Relaxed structures: TiSi2

Films of TiSi2 with (001) faces were cut to different thicknesses. Each has the bulk's composition, and bare surfaces. The in-plane lattice was held at the bulk's, and all atoms relaxed.

The (001) surface of TiSi2 (Fddd), 8.5 Å film, relaxed in PBE (CP2K):
12
Lattice="4.7893 -0.002 0 -2.3684 4.1627 0 0 0 19.3803" pbc="T T F"
Ti 2.395 -0.001 6.507
Si -0.015 1.529 6.475
Si 2.436 2.632 6.475
Ti 0 0 8.557
Si 2.385 1.419 8.632
Si 0.036 2.742 8.632
Si 1.22 0.661 10.749
Si 1.201 3.5 10.749
Ti -1.184 2.081 10.823
Si 3.62 0.55 12.906
Ti 1.21 2.08 12.874
Si -1.199 3.61 12.906

The (001) surface of TiSi2 (Fddd), 10.6 Å film, relaxed in PBE (CP2K):
15
Lattice="4.7893 -0.002 0 -2.3684 4.1627 0 0 0 21.5071" pbc="T T F"
Ti 2.395 -0.001 6.477
Si -0.016 1.5 6.47
Si 2.437 2.661 6.47
Ti 0 0 8.58
Si 2.38 1.4 8.619
Si 0.041 2.761 8.619
Si 1.233 0.675 10.754
Ti -1.184 2.081 10.754
Si 1.188 3.486 10.754
Si 3.62 0.678 12.888
Ti 1.21 2.08 12.927
Si -1.199 3.483 12.888
Ti 2.395 -0.001 15.03
Si -0.101 1.353 15.038
Si 2.522 2.808 15.038

The (001) surface of TiSi2 (Fddd), 12.8 Å film, relaxed in PBEsol (VASP):
18
Lattice="4.73 0.0015 0 -2.336 4.1129 0 0 0 23.6339" pbc="T T F"
Ti 2.365 0.001 6.49
Si -0.014 1.44 6.509
Si 2.408 2.674 6.509
Ti 0 0 8.616
Si 2.35 1.38 8.633
Si 0.044 2.734 8.633
Si 1.205 0.666 10.762
Ti -1.168 2.056 10.759
Si 1.189 3.448 10.762
Si 3.57 0.667 12.872
Ti 1.197 2.057 12.875
Si -1.176 3.447 12.872
Ti 2.365 0.001 15.018
Si -0.015 1.379 15.001
Si 2.409 2.735 15.001
Ti 0 0 17.144
Si 2.351 1.441 17.125
Si 0.043 2.674 17.125

The (001) surface of TiSi2 (Fddd), 12.8 Å film, relaxed in PBE (CP2K):
18
Lattice="4.7893 -0.002 0 -2.3684 4.1627 0 0 0 23.6339" pbc="T T F"
Ti 2.395 -0.001 6.472
Si -0.016 1.506 6.472
Si 2.437 2.655 6.472
Ti 0 0 8.573
Si 2.377 1.398 8.619
Si 0.044 2.762 8.619
Si 1.221 0.666 10.751
Ti -1.184 2.081 10.758
Si 1.2 3.494 10.751
Si 3.615 0.665 12.883
Ti 1.21 2.08 12.876
Si -1.195 3.495 12.883
Si -0.017 1.399 15.015
Si 2.438 2.761 15.015
Ti 2.395 -0.001 15.061
Ti 0 0 17.162
Si 2.379 1.505 17.162
Si 0.042 2.656 17.162
